Relaxed structures from a DFT study of Ta on Ge's site in GeSe (Pnma)

They can include metastable forms and reference structures, such as a clean host or a free molecule. Learned potentials proposed many of the starting structures, and made any amorphous part.

A periodic cell (Ge47Se48Ta, charge -1, atomic moments summing to 1.3 μB), relaxed in r2SCAN+rVV10:
96
Lattice="-10.9665 0 9.0978 10.9665 0 9.0978 0 11.3908 9.0978" pbc="T T T"
Se -1.525 0.952 2.531
Ge -1.321 2.965 4.156
Se 3.844 0.963 4.422
Ge 1.372 0.963 5.047
Ge 1.339 4.787 5.059
Ge -4.118 0.955 6.306
Se 1.637 2.869 6.743
Se 1.642 6.683 6.759
Se -1.617 0.952 6.869
Se -1.643 4.766 6.863
Ge 4.142 2.879 7.263
Ge -1.334 6.728 8.499
Ge -1.397 2.87 8.564
Se 3.933 0.962 8.975
Se 3.906 4.757 8.989
Se -7.796 0.958 9.127
Se 7.377 2.757 9.142
Se -3.899 2.857 9.127
Se -3.832 6.698 9.113
Ge 1.429 0.96 9.54
Ge 1.4 4.737 9.558
Ge 1.282 8.526 9.63
Ta -10.401 0.963 10.016
Ge -4.112 0.95 10.84
Ge 6.916 0.956 10.838
Ge 6.925 4.686 10.797
Ge -4.124 4.791 10.818
Ge -4.034 8.602 10.814
Se 1.666 2.841 11.255
Se 1.642 6.597 11.282
Se -1.618 0.943 11.357
Se -9.495 2.965 11.402
Se -1.626 4.762 11.371
Se 1.474 10.357 11.407
Se -1.583 8.54 11.455
Ge -6.951 2.86 11.797
Ge 4.164 2.855 11.844
Ge 4.02 10.46 11.796
Ge 4.142 6.65 11.851
Ge -6.841 6.668 11.851
Ge -1.362 2.858 13.062
Ge -1.361 6.602 13.15
Ge -1.314 10.332 13.26
Se 3.895 0.955 13.537
Se -7.135 4.762 13.534
Se 3.84 8.554 13.537
Se -3.868 2.867 13.602
Se 3.88 4.744 13.55
Se -7.094 8.569 13.553
Se 7.131 2.858 13.695
Se -3.867 6.645 13.665
Se 7.1 6.641 13.663
Se -3.831 10.444 13.692
Ge 1.387 0.958 14.049
Ge 1.366 4.774 14.081
Ge 1.347 8.53 14.148
Ge -4.149 0.948 15.278
Ge -4.037 4.729 15.388
Ge 6.822 4.764 15.383
Ge -4.139 8.531 15.376
Ge 6.933 8.557 15.382
Se -1.613 0.945 15.702
Se 1.594 2.87 15.737
Se 1.644 6.632 15.847
Se 1.638 10.446 15.836
Se -1.571 4.72 15.902
Se 9.393 8.574 15.91
Se -1.637 8.534 15.951
Ge 4.136 6.606 16.41
Ge -6.831 6.712 16.423
Ge 4.143 10.439 16.359
Ge 3.985 2.729 16.561
Ge -6.98 10.582 16.559
Ge -1.331 6.572 17.586
Ge -1.121 2.427 17.664
Ge -1.394 10.426 17.66
Ge 9.852 10.873 17.674
Se 3.799 4.732 18.143
Se 3.91 8.554 18.081
Se -3.831 6.594 18.197
Se -7.17 8.586 18.151
Se -3.899 10.444 18.214
Se 7.386 10.535 18.256
Ge 1.406 8.58 18.642
Ge 1.286 4.787 18.715
Ge -4.128 8.504 19.896
Se 1.664 10.466 20.348
Se 1.635 6.718 20.367
Se -1.591 4.762 20.543
Se -1.631 8.529 20.456
Ge 4.162 10.45 20.94
Ge -1.361 6.692 22.235
Ge -1.365 10.419 22.158
Se -3.87 10.424 22.7
Ge 1.358 8.537 23.187
Se 1.593 10.439 24.84

A periodic cell (Ge47Se48Ta, charge -3), relaxed in r2SCAN+rVV10:
96
Lattice="-10.9665 0 9.0978 10.9665 0 9.0978 0 11.3908 9.0978" pbc="T T T"
Se -1.422 0.948 2.564
Ge -1.314 2.947 4.183
Se 3.864 0.964 4.405
Ge 1.388 0.964 5.005
Ge 1.303 4.765 5.021
Ge -4.127 0.951 6.333
Se 1.637 2.867 6.717
Se 1.635 6.683 6.722
Se -1.626 0.95 6.903
Se -1.661 4.753 6.899
Ge 4.148 2.881 7.242
Ge -1.363 6.741 8.498
Ge -1.421 2.87 8.603
Se 3.901 0.959 8.946
Se 3.901 4.757 8.975
Se 7.414 2.728 9.143
Se -3.85 6.71 9.132
Se -7.809 0.958 9.16
Se -3.923 2.852 9.162
Ge 1.396 0.958 9.512
Ge 1.392 4.739 9.533
Ge 1.232 8.556 9.622
Ta -10.353 0.953 10.092
Ge 6.967 0.941 10.831
Ge 6.926 4.62 10.789
Ge -4.129 4.802 10.85
Ge -4.034 8.659 10.801
Ge -4.15 0.948 10.887
Se 1.658 2.837 11.221
Se 1.63 6.59 11.257
Se -1.648 0.944 11.394
Se -9.486 2.992 11.433
Se -1.634 4.764 11.405
Se 1.487 10.323 11.445
Se -1.592 8.543 11.484
Ge -6.922 2.878 11.791
Ge 4.177 2.852 11.791
Ge -6.832 6.653 11.813
Ge 4.131 6.658 11.819
Ge 4.051 10.438 11.789
Ge -1.371 2.861 13.1
Ge -1.378 6.617 13.188
Ge -1.312 10.342 13.292
Se 3.91 0.956 13.491
Se 3.892 4.745 13.509
Se -7.135 4.772 13.521
Se 3.83 8.541 13.523
Se -7.076 8.561 13.507
Se -3.874 2.862 13.636
Se 7.074 6.615 13.65
Se 7.135 2.845 13.721
Se -3.891 6.667 13.66
Se -3.831 10.448 13.721
Ge 1.4 0.958 13.999
Ge 1.383 4.767 14.036
Ge 1.303 8.55 14.117
Ge -4.104 0.941 15.354
Ge -4.025 4.746 15.399
Ge 6.811 4.757 15.394
Ge -4.155 8.532 15.398
Ge 6.94 8.53 15.391
Se -1.587 0.944 15.704
Se 1.604 2.87 15.688
Se 1.634 6.624 15.816
Se 1.636 10.448 15.811
Se -1.582 4.753 15.873
Se 9.382 8.528 15.871
Se -1.66 8.537 15.995
Ge 4.15 10.436 16.333
Ge 4.117 6.594 16.391
Ge -6.85 6.718 16.407
Ge 3.974 2.708 16.556
Ge -6.995 10.592 16.563
Ge -1.365 6.545 17.596
Ge -0.967 2.329 17.726
Ge -1.421 10.422 17.699
Ge 10.01 10.965 17.722
Se 3.777 4.714 18.12
Se -7.202 8.592 18.135
Se 3.905 8.554 18.061
Se -3.857 6.574 18.218
Se 7.418 10.545 18.249
Se -3.925 10.438 18.254
Ge 1.398 8.575 18.613
Ge 1.254 4.756 18.701
Ge -4.134 8.483 19.938
Se 1.637 6.72 20.335
Se 1.658 10.466 20.315
Se -1.637 8.522 20.491
Se -1.596 4.74 20.562
Ge 4.177 10.453 20.887
Ge -1.375 10.416 22.197
Ge -1.383 6.663 22.265
Se -3.876 10.42 22.729
Ge 1.382 8.535 23.134
Se 1.602 10.433 24.783

A periodic cell (Ge47Se48Ta, charge -2, atomic moments summing to 0.6 μB), relaxed in r2SCAN+rVV10:
96
Lattice="-10.9665 0 9.0978 10.9665 0 9.0978 0 11.3908 9.0978" pbc="T T T"
Se -1.501 0.958 2.577
Ge -1.34 2.967 4.176
Se 3.827 0.967 4.415
Ge 1.355 0.969 5.032
Ge 1.32 4.792 5.057
Ge -4.145 0.957 6.319
Se 1.621 2.872 6.737
Se 1.63 6.698 6.757
Se -1.64 0.955 6.883
Se -1.666 4.763 6.88
Ge 4.131 2.881 7.259
Ge -1.356 6.747 8.488
Ge -1.422 2.872 8.579
Se 3.881 0.969 8.97
Se 3.894 4.758 8.988
Se 7.369 2.734 9.146
Se -3.925 2.864 9.142
Se -3.851 6.71 9.123
Se -7.821 0.965 9.172
Ge 1.377 0.965 9.531
Ge 1.386 4.736 9.543
Ge 1.263 8.523 9.618
Ta -10.41 0.962 10.105
Ge 6.889 0.947 10.824
Ge 6.896 4.642 10.781
Ge -4.143 4.809 10.829
Ge -4.058 8.654 10.795
Ge -4.144 0.955 10.853
Se 1.642 2.842 11.243
Se 1.623 6.591 11.266
Se -1.65 0.948 11.373
Se -9.504 3.005 11.421
Se -1.647 4.774 11.386
Se 1.467 10.323 11.428
Se -1.61 8.55 11.471
Ge -6.958 2.872 11.801
Ge 4.153 2.856 11.818
Ge -6.849 6.674 11.837
Ge 4.125 6.653 11.843
Ge 4.011 10.455 11.798
Ge -1.386 2.869 13.073
Ge -1.388 6.621 13.169
Ge -1.335 10.338 13.284
Se 3.88 0.965 13.521
Se 3.87 4.745 13.537
Se -7.149 4.778 13.535
Se -7.095 8.572 13.537
Se 3.821 8.55 13.539
Se -3.885 2.866 13.634
Se 7.11 2.852 13.706
Se 7.069 6.635 13.658
Se -3.896 6.658 13.667
Se -3.854 10.45 13.706
Ge 1.37 0.965 14.045
Ge 1.362 4.781 14.067
Ge 1.319 8.532 14.144
Ge -4.161 0.946 15.328
Ge -4.034 4.742 15.407
Ge 6.804 4.762 15.383
Ge -4.16 8.534 15.384
Ge 6.925 8.546 15.398
Se -1.621 0.948 15.712
Se 1.585 2.885 15.724
Se 1.631 6.63 15.848
Se 1.621 10.449 15.829
Se -1.584 4.746 15.884
Se 9.376 8.549 15.876
Se -1.661 8.546 15.972
Ge 4.122 6.613 16.407
Ge -6.845 6.717 16.418
Ge 4.129 10.451 16.358
Ge 3.961 2.718 16.571
Ge -7.007 10.609 16.572
Ge -1.357 6.561 17.584
Ge -1.024 2.33 17.693
Ge -1.419 10.432 17.679
Ge 9.967 10.968 17.684
Se 3.784 4.731 18.137
Se -7.187 8.598 18.144
Se 3.893 8.563 18.079
Se -3.855 6.589 18.207
Se -3.925 10.445 18.23
Se 7.377 10.555 18.253
Ge 1.388 8.59 18.635
Ge 1.27 4.799 18.704
Ge -4.15 8.494 19.908
Se 1.643 10.477 20.337
Se 1.622 6.73 20.356
Se -1.62 4.75 20.548
Se -1.656 8.525 20.472
Ge 4.154 10.465 20.918
Ge -1.391 6.673 22.246
Ge -1.391 10.417 22.17
Se -3.888 10.425 22.725
Ge 1.362 8.541 23.167
Se 1.583 10.433 24.823

A periodic cell (Ge47Se48Ta, atomic moments summing to 1.9 μB), relaxed in r2SCAN+rVV10:
96
Lattice="-10.9665 0 9.0978 10.9665 0 9.0978 0 11.3908 9.0978" pbc="T T T"
Se -1.571 0.932 2.433
Ge -1.36 2.932 4.096
Se 3.786 0.95 4.386
Ge 1.314 0.95 5.023
Ge 1.298 4.761 5.032
Ge -4.17 0.932 6.28
Se 1.578 2.849 6.723
Se 1.584 6.659 6.73
Se -1.668 0.931 6.844
Se -1.669 4.762 6.87
Ge 4.074 2.856 7.265
Ge -1.432 2.837 8.552
Ge -1.387 6.666 8.58
Se 3.859 0.948 8.977
Se 3.841 4.738 8.983
Se -7.83 0.946 9.082
Se -3.949 2.83 9.099
Se 7.242 2.778 9.142
Se -3.895 6.665 9.102
Ge 1.357 0.947 9.556
Ge 1.341 4.727 9.559
Ge 1.269 8.502 9.603
Ta -10.464 0.946 9.902
Ge -4.182 0.93 10.81
Ge 6.866 0.934 10.829
Ge -4.195 4.745 10.797
Ge 6.825 4.699 10.81
Ge -4.135 8.553 10.814
Se -1.678 0.929 11.345
Se 1.599 2.838 11.263
Se -9.551 2.924 11.339
Se -1.683 4.729 11.342
Se 1.592 6.598 11.272
Se 1.422 10.366 11.344
Se -1.658 8.499 11.423
Ge -7.008 2.837 11.76
Ge 4.1 2.847 11.842
Ge -6.885 6.647 11.847
Ge 4.095 6.643 11.847
Ge 3.966 10.461 11.755
Ge -1.411 2.831 13.04
Ge -1.376 6.581 13.09
Ge -1.357 10.323 13.2
Se 3.842 0.948 13.541
Se -7.177 4.729 13.514
Se 3.842 4.738 13.549
Se -7.134 8.546 13.55
Se 3.8 8.56 13.511
Se -3.921 2.854 13.597
Se 7.097 2.849 13.679
Se -3.872 6.589 13.707
Se 7.092 6.669 13.71
Se -3.868 10.41 13.677
Ge 1.336 0.952 14.04
Ge 1.333 4.771 14.061
Ge 1.309 8.528 14.118
Ge -4.267 0.931 15.246
Ge -4.117 4.675 15.394
Ge 6.798 4.751 15.388
Ge -4.166 8.503 15.386
Ge 6.853 8.58 15.398
Se -1.738 0.932 15.748
Se 1.534 2.869 15.729
Se 1.59 6.632 15.821
Se 1.585 10.438 15.814
Se -1.587 4.637 16.003
Se -1.665 8.493 15.961
Se 9.382 8.619 16.007
Ge 4.072 6.614 16.398
Ge -6.898 6.68 16.4
Ge 4.081 10.435 16.365
Ge 3.937 2.724 16.529
Ge -7.031 10.565 16.526
Ge -1.272 2.607 17.558
Ge -1.431 10.415 17.649
Ge 9.701 10.651 17.56
Ge -1.387 6.59 17.674
Se 3.764 4.729 18.122
Se 3.841 8.549 18.081
Se -7.205 8.562 18.124
Se -3.897 6.587 18.192
Se -3.946 10.428 18.194
Se 7.248 10.481 18.246
Ge 1.269 4.782 18.69
Ge 1.34 8.563 18.653
Ge -4.195 8.504 19.885
Se 1.585 6.687 20.363
Se -1.687 8.525 20.44
Se 1.6 10.447 20.361
Se -1.665 4.758 20.517
Ge 4.1 10.441 20.942
Ge -1.408 10.419 22.137
Ge -1.38 6.671 22.186
Se -3.918 10.402 22.697
Ge 1.322 8.519 23.164
Se 1.529 10.423 24.829

A periodic cell (Ge47Se48Ta, charge +2, atomic moments summing to 0.7 μB), relaxed in r2SCAN+rVV10:
96
Lattice="-10.9665 0 9.0978 10.9665 0 9.0978 0 11.3908 9.0978" pbc="T T T"
Se -1.38 0.943 2.238
Ge -1.226 2.919 3.983
Se 3.808 0.946 4.386
Ge 1.328 0.941 5.086
Ge 1.332 4.72 5.091
Ge -4.069 0.942 6.219
Se -1.596 0.936 6.839
Se 1.626 2.82 6.781
Se 1.63 6.59 6.825
Se -1.586 4.753 6.865
Ge 4.121 2.819 7.353
Ge -1.361 2.831 8.552
Ge -1.329 6.632 8.611
Se 3.905 0.939 9.075
Se -3.89 2.83 9.112
Se 3.888 4.698 9.063
Se -3.84 6.649 9.104
Se -7.429 0.959 9.197
Se 7.255 2.804 9.162
Ta -10.083 0.93 9.493
Ge 1.347 8.381 9.583
Ge 1.399 0.941 9.661
Ge 1.384 4.677 9.664
Ge -4.114 0.94 10.827
Ge -4.152 4.741 10.805
Ge 6.879 4.746 10.83
Ge -4.091 8.525 10.838
Ge 7.013 0.941 10.866
Se -9.477 2.851 11.123
Se 1.488 10.424 11.125
Se -1.623 0.936 11.373
Se 1.639 2.814 11.382
Se -1.641 4.721 11.366
Se 1.626 6.575 11.363
Se -1.59 8.482 11.388
Ge -6.931 2.833 11.787
Ge 4.039 10.46 11.784
Ge 4.12 2.832 12.008
Ge 4.118 6.596 11.972
Ge -6.859 6.7 12.008
Ge -1.387 2.83 13.073
Ge -1.316 6.582 13.082
Ge -1.239 10.356 13.079
Se 3.824 8.581 13.545
Se 7.217 2.842 13.624
Se -3.909 2.867 13.599
Se -7.155 4.704 13.561
Se -3.759 10.432 13.624
Se 3.843 0.949 13.726
Se 3.818 4.702 13.729
Se -3.815 6.602 13.714
Se 7.159 6.668 13.716
Se -7.18 8.592 13.764
Ge 1.346 8.558 14.178
Ge 1.348 0.959 14.302
Ge 1.307 4.747 14.309
Ge -4.327 0.936 15.219
Ge -4.088 4.69 15.396
Ge 6.902 4.725 15.362
Ge -4.076 8.543 15.36
Ge 6.873 8.573 15.391
Se -1.777 0.929 15.774
Se 1.645 6.692 15.903
Se -1.589 8.515 15.948
Se 1.634 10.453 15.875
Se -1.528 4.661 16.017
Se 9.435 8.609 16.03
Se 1.59 2.773 16.094
Ge -6.812 6.599 16.456
Ge 4.165 6.691 16.456
Ge 4.13 10.455 16.45
Ge 4.137 2.832 16.608
Ge -6.841 10.472 16.612
Ge -1.321 2.655 17.516
Ge 9.635 10.608 17.534
Ge -1.369 10.429 17.644
Ge -1.327 6.641 17.694
Se 3.864 4.822 18.193
Se -3.841 6.618 18.194
Se -7.105 8.469 18.19
Se 3.895 8.58 18.164
Se -3.895 10.444 18.208
Se 7.242 10.467 18.264
Ge 1.349 4.899 18.687
Ge 1.391 8.6 18.761
Ge -4.158 8.523 19.891
Se -1.588 4.788 20.485
Se 1.623 6.708 20.469
Se -1.646 8.546 20.454
Se 1.636 10.461 20.48
Ge 4.114 10.444 21.127
Ge -1.311 6.692 22.171
Ge -1.387 10.432 22.165
Se -3.908 10.399 22.696
Ge 1.268 8.547 23.454
Se 1.569 10.569 25.244

A periodic cell (Ge23Se24Ta, charge +3), relaxed in r2SCAN+rVV10:
48
Lattice="0 -3.7969 -9.0978 0 -11.3908 0 -10.9665 0 -4.5489" pbc="T T T"
Ta -8.169 -14.194 -11.553
Se -9.326 -8.486 -11.465
Se -9.585 -4.718 -11.452
Se -9.517 -12.24 -11.416
Ge -6.79 -8.46 -10.891
Ge -5.995 -12.022 -10.559
Ge -5.958 -4.923 -10.513
Ge -1.299 -8.555 -9.606
Se -7.095 -2.793 -9.23
Se -7.014 -10.268 -9.109
Se -7.049 -6.67 -9.103
Se -3.873 -12.347 -9.019
Se -3.769 -8.575 -9.048
Se -3.883 -4.783 -8.975
Ge -9.531 -10.413 -8.667
Ge -9.603 -6.601 -8.657
Ge -9.753 -2.782 -8.51
Ge -4.194 -10.402 -7.323
Ge -4.198 -6.783 -7.314
Ge -4.287 -2.845 -7.304
Se -9.309 -12.259 -6.915
Se -9.34 -8.498 -6.922
Se -9.352 -4.705 -6.936
Se -1.708 -10.459 -6.787
Se -1.712 -6.628 -6.785
Se -1.806 -2.85 -6.826
Ge -6.85 -12.364 -6.279
Ge -6.858 -8.332 -6.304
Ge -6.883 -4.64 -6.237
Ge -1.354 -12.371 -5.141
Ge -1.292 -8.542 -5.134
Ge -1.357 -4.704 -5.148
Se -7.014 -10.366 -4.612
Se -7.22 -6.559 -4.561
Se -7.246 -2.751 -4.555
Se -3.825 -12.393 -4.517
Se -3.777 -8.57 -4.528
Se -3.849 -4.771 -4.48
Ge -9.699 -6.555 -4.068
Ge -9.721 -2.873 -4.087
Ge -4.083 -10.47 -2.866
Ge -4.056 -6.701 -2.865
Ge -4.123 -2.879 -2.839
Se -1.641 -10.468 -2.263
Se -1.642 -6.653 -2.217
Se -1.693 -2.857 -2.178
Ge -1.305 -8.568 -0.589
Ge -1.348 -0.936 -0.563

A periodic cell (Ge47Se48Ta, charge +3), relaxed in r2SCAN+rVV10:
96
Lattice="-10.9665 0 9.0978 10.9665 0 9.0978 0 11.3908 9.0978" pbc="T T T"
Se -1.67 0.952 2.22
Ge -1.368 2.818 3.924
Se 3.858 0.946 4.458
Ge 1.4 4.737 5.034
Ge 1.151 0.949 5.206
Ge -4.088 0.952 6.246
Ge 6.757 0.946 6.386
Se -1.565 0.953 6.824
Se 1.628 2.881 6.78
Se -1.605 4.743 6.815
Se 1.642 6.639 6.783
Ge 4.132 2.844 7.37
Ge -1.252 2.861 8.51
Ge -1.329 6.633 8.518
Se -6.858 0.958 9.085
Se 3.85 0.96 9.066
Se -3.78 2.845 9.095
Se 7.061 2.866 9.101
Se 3.86 4.734 9.06
Se -3.864 6.615 9.154
Ge 1.349 0.962 9.633
Ge 1.359 4.727 9.627
Ge 1.394 8.473 9.561
Ge -4.004 0.945 10.782
Ge 6.79 0.951 10.807
Ge -4.021 4.71 10.768
Ge 6.81 4.745 10.837
Ge -4.145 8.55 10.844
Ta -8.067 0.964 11.229
Se 1.606 2.846 11.347
Se -9.479 2.868 11.291
Se 1.637 6.635 11.321
Se 1.503 10.438 11.29
Se -1.544 0.953 11.378
Se -1.6 4.757 11.412
Se -1.635 8.55 11.368
Ge 4.11 2.831 11.936
Ge 4.135 6.559 11.927
Ge -6.829 6.763 11.912
Ge -5.949 3.189 12.184
Ge -1.37 10.477 13.022
Ge -1.276 2.852 13.059
Ge -1.34 6.692 13.114
Se 7.113 2.838 13.649
Se -7.132 8.607 13.643
Se -3.856 10.458 13.646
Se 3.853 0.96 13.653
Se -3.881 2.871 13.746
Se 3.831 4.706 13.65
Se -6.998 4.893 13.664
Se 7.126 6.617 13.655
Se -3.841 6.684 13.654
Se 3.954 8.417 13.694
Ge 1.386 8.559 14.155
Ge 1.381 0.956 14.255
Ge 1.33 4.714 14.262
Ge 6.855 4.714 15.353
Ge -4.147 4.872 15.422
Ge 6.817 8.423 15.426
Ge -4.122 8.582 15.351
Se -1.718 0.954 15.932
Se -1.656 4.752 15.94
Se 1.637 6.66 15.899
Se 9.312 8.537 15.941
Se -1.613 8.552 15.914
Se 1.624 10.42 15.894
Se 1.61 2.823 15.988
Ge 4.105 2.955 16.452
Ge -6.806 6.63 16.471
Ge 4.155 6.674 16.483
Ge -6.858 10.348 16.452
Ge 4.131 10.459 16.475
Ge -1.35 6.659 17.619
Ge -1.264 10.431 17.609
Ge -1.406 2.847 17.663
Ge 9.563 10.447 17.659
Se 3.876 4.758 18.205
Se -3.871 6.676 18.246
Se -7.093 8.539 18.193
Se 3.858 8.573 18.165
Se -3.785 10.445 18.199
Se 7.064 10.427 18.201
Ge 1.39 4.839 18.658
Ge 1.353 8.581 18.727
Ge -4.036 8.575 19.881
Se 1.638 6.67 20.421
Se 1.61 10.465 20.443
Se -1.645 4.743 20.465
Se -1.599 8.529 20.501
Ge 4.116 10.486 21.032
Ge -5.983 10.156 21.332
Ge -1.254 10.433 22.138
Ge -1.342 6.598 22.208
Se -3.877 10.419 22.849
Ge 1.334 8.592 23.352
Se 1.611 10.475 25.083

A periodic cell (Ge47Se48Ta, charge +3), relaxed in r2SCAN+rVV10:
96
Lattice="-10.9665 0 9.0978 10.9665 0 9.0978 0 11.3908 9.0978" pbc="T T T"
Se -1.681 0.955 2.286
Ge -1.382 2.837 3.982
Se 3.773 0.959 4.354
Ge 1.285 4.608 5.037
Ge 1.268 0.957 5.065
Ge -4.063 0.956 6.305
Se 1.59 6.515 6.732
Se -1.58 0.955 6.846
Se 1.604 2.798 6.777
Se -1.647 4.761 6.846
Ge 4.111 2.806 7.405
Ge -1.31 2.864 8.541
Ge -1.381 6.666 8.55
Se -6.701 0.957 8.925
Ta -9.071 0.965 8.959
Se 3.816 0.961 9.129
Se 3.8 4.693 9.092
Se -3.868 6.658 9.121
Se -3.797 2.858 9.152
Se 7.023 2.856 9.155
Ge 1.354 8.437 9.511
Ge 1.312 0.964 9.71
Ge 1.295 4.71 9.705
Se -9.377 2.692 10.839
Ge -4.128 4.758 10.82
Ge -4.14 8.537 10.846
Se 1.593 10.63 10.835
Ge -4.021 0.959 10.878
Ge 6.781 0.955 10.869
Ge 6.828 4.765 10.85
Se -1.569 0.961 11.445
Se 1.592 2.846 11.427
Se -1.648 4.767 11.442
Se 1.612 6.659 11.363
Se -1.626 8.55 11.399
Ge -6.884 2.825 11.78
Ge 4.079 10.484 11.78
Ge 4.083 2.876 12.023
Ge -6.829 6.639 11.976
Ge 4.12 6.673 11.968
Ge -1.4 6.669 13.11
Ge -1.389 10.461 13.081
Ge -1.419 2.862 13.161
Se -7.178 4.649 13.524
Se 3.774 8.66 13.524
Se -3.923 2.871 13.643
Se 3.826 0.962 13.75
Se 7.096 2.852 13.688
Se 3.72 4.78 13.728
Se 7.071 6.636 13.712
Se -3.889 6.673 13.722
Se -7.236 8.534 13.729
Se -3.878 10.449 13.693
Ge 1.195 5.029 14.13
Ge 1.274 8.695 14.149
Ge 1.374 0.965 14.354
Ge -4.229 0.964 15.328
Ge -4.143 4.746 15.392
Ge 6.849 4.726 15.393
Ge -4.116 8.58 15.404
Ge 6.818 8.563 15.379
Se 1.584 6.792 15.845
Se 1.603 10.51 15.881
Se -1.727 0.954 15.954
Se -1.639 4.729 15.975
Se -1.642 8.549 15.957
Se 9.324 8.579 15.958
Se 1.621 2.782 16.199
Se -9.361 10.544 16.204
Ge 4.217 3.135 16.383
Ge -6.834 6.478 16.416
Ge 4.13 6.834 16.419
Ge -6.772 10.186 16.374
Ge 4.113 10.509 16.5
Ge -1.481 2.826 17.685
Ge -1.384 6.644 17.665
Ge -1.309 10.447 17.651
Ge 9.485 10.47 17.679
Se 3.891 4.924 18.119
Se -7.084 8.392 18.11
Se -3.87 6.648 18.225
Se 3.802 8.621 18.189
Se 7.022 10.448 18.248
Se -3.797 10.452 18.251
Ge 1.361 4.882 18.618
Ge 1.3 8.61 18.809
Ge -4.127 8.553 19.92
Se -1.624 4.75 20.498
Se 1.622 6.66 20.473
Se -1.647 8.539 20.536
Se 1.594 10.476 20.529
Ge 4.087 10.442 21.124
Ge -1.405 6.638 22.206
Ge -1.421 10.444 22.256
Se -3.928 10.446 22.74
Ge 1.206 8.255 23.194

A periodic cell (Ge23Se24Ta, charge +1, atomic moments summing to 1.3 μB), relaxed in r2SCAN+rVV10:
48
Lattice="0 -3.7969 -9.0978 0 -11.3908 0 -10.9665 0 -4.5489" pbc="T T T"
Ta -10.256 -14.295 -12.971
Se -9.528 -12.301 -11.507
Se -9.279 -8.565 -11.434
Se -9.45 -4.822 -11.439
Ge -7.02 -12.358 -10.907
Ge -6.927 -4.677 -10.888
Ge -6.801 -8.526 -10.846
Ge -1.31 -8.593 -9.49
Se -7.179 -10.459 -9.195
Se -7.072 -6.588 -9.182
Se -7.271 -2.799 -9.185
Se -3.661 -12.443 -8.998
Se -3.803 -8.598 -9.011
Se -3.672 -4.769 -9.017
Ge -9.555 -6.589 -8.668
Ge -9.637 -10.397 -8.609
Ge -9.733 -2.828 -8.503
Ge -4.11 -10.525 -7.336
Ge -4.094 -6.702 -7.327
Ge -3.993 -2.919 -7.328
Se -9.332 -8.489 -6.954
Se -9.373 -12.271 -6.855
Se -9.261 -4.749 -6.912
Se -1.638 -10.455 -6.75
Se -1.63 -6.694 -6.745
Se -1.461 -2.912 -6.724
Ge -6.796 -4.681 -6.259
Ge -6.936 -12.224 -6.156
Ge -6.915 -8.556 -6.202
Ge -1.221 -12.307 -5.071
Ge -1.352 -8.574 -5.038
Ge -1.17 -4.872 -5.017
Se -3.747 -12.461 -4.572
Se -7.685 -10.399 -4.551
Se -3.857 -8.569 -4.551
Se -7.157 -6.601 -4.589
Se -7.193 -2.811 -4.562
Se -3.67 -4.785 -4.412
Ge -9.638 -6.578 -4.083
Ge -9.666 -2.921 -4.015
Ge -4.237 -10.532 -2.937
Ge -4.103 -6.716 -2.784
Ge -4.04 -2.876 -2.774
Se -1.759 -10.474 -2.377
Se -1.608 -6.715 -2.113
Se -1.542 -2.816 -2.069
Ge -1.249 -8.741 -0.617
Ge -1.303 -0.79 -0.599

A periodic cell (Ge47Se48Ta, charge +1, atomic moments summing to 1.3 μB), relaxed in r2SCAN+rVV10:
96
Lattice="-10.9665 0 9.0978 10.9665 0 9.0978 0 11.3908 9.0978" pbc="T T T"
Se -1.477 0.912 2.371
Ge -1.323 2.918 4.063
Se 3.79 0.945 4.411
Ge 1.309 0.945 5.069
Ge 1.311 4.755 5.077
Ge -4.129 0.912 6.26
Se -1.638 0.92 6.845
Se 1.596 2.837 6.762
Se 1.599 6.641 6.78
Se -1.64 4.745 6.867
Ge 4.096 2.852 7.306
Ge -1.411 2.819 8.557
Ge -1.365 6.627 8.606
Se 3.879 0.952 9.023
Se 3.858 4.731 9.023
Se -7.703 0.989 9.123
Se -3.932 2.802 9.107
Se 7.277 2.784 9.145
Se -3.88 6.632 9.113
Ge 1.375 0.948 9.597
Ge 1.353 4.711 9.6
Ge 1.312 8.446 9.594
Ta -10.283 0.914 9.83
Ge -4.16 0.905 10.821
Ge 6.929 0.94 10.834
Ge -4.178 4.712 10.805
Ge 6.838 4.708 10.809
Ge -4.119 8.513 10.839
Se 1.612 2.833 11.313
Se -9.562 2.9 11.301
Se 1.617 6.592 11.306
Se 1.482 10.348 11.295
Se -1.66 0.917 11.36
Se -1.669 4.711 11.358
Se -1.625 8.477 11.399
Ge -7 2.827 11.805
Ge 4.029 10.448 11.795
Ge 4.111 2.843 11.894
Ge 4.123 6.641 11.878
Ge -6.882 6.674 11.916
Ge -1.408 2.814 13.057
Ge -1.362 6.567 13.093
Ge -1.29 10.298 13.159
Se 3.821 8.562 13.54
Se 3.845 0.945 13.608
Se -3.92 2.838 13.604
Se -7.17 4.725 13.55
Se 3.862 4.742 13.592
Se -7.163 8.575 13.64
Se -3.815 10.409 13.647
Se 7.134 2.823 13.654
Se -3.863 6.586 13.694
Se 7.115 6.656 13.719
Ge 1.337 0.967 14.112
Ge 1.349 4.783 14.099
Ge 1.326 8.54 14.155
Ge -4.278 0.92 15.261
Ge -4.12 4.672 15.388
Ge 6.829 4.719 15.38
Ge -4.136 8.512 15.362
Ge 6.844 8.559 15.406
Se -1.74 0.923 15.771
Se 1.561 2.88 15.79
Se 1.61 6.647 15.849
Se 1.596 10.444 15.859
Se -1.574 4.655 15.976
Se -1.642 8.492 15.958
Se 9.393 8.6 16.029
Ge 4.104 6.644 16.427
Ge -6.857 6.651 16.42
Ge 4.095 10.448 16.405
Ge 3.998 2.792 16.535
Ge -6.983 10.546 16.571
Ge -1.246 2.655 17.521
Ge 9.625 10.6 17.557
Ge -1.366 6.598 17.673
Ge -1.406 10.408 17.654
Se -7.157 8.535 18.144
Se 3.86 8.559 18.119
Se 3.787 4.764 18.158
Se -3.878 6.596 18.189
Se -3.926 10.413 18.199
Se 7.212 10.46 18.256
Ge 1.288 4.837 18.694
Ge 1.354 8.579 18.695
Ge -4.179 8.497 19.897
Se 1.589 6.697 20.415
Se -1.669 8.52 20.449
Se 1.614 10.451 20.407
Se -1.646 4.757 20.514
Ge 4.104 10.441 21.008
Ge -1.357 6.668 22.188
Ge -1.396 10.409 22.15
Se -3.91 10.389 22.716
Ge 1.288 8.546 23.286
Se 1.519 10.485 24.985
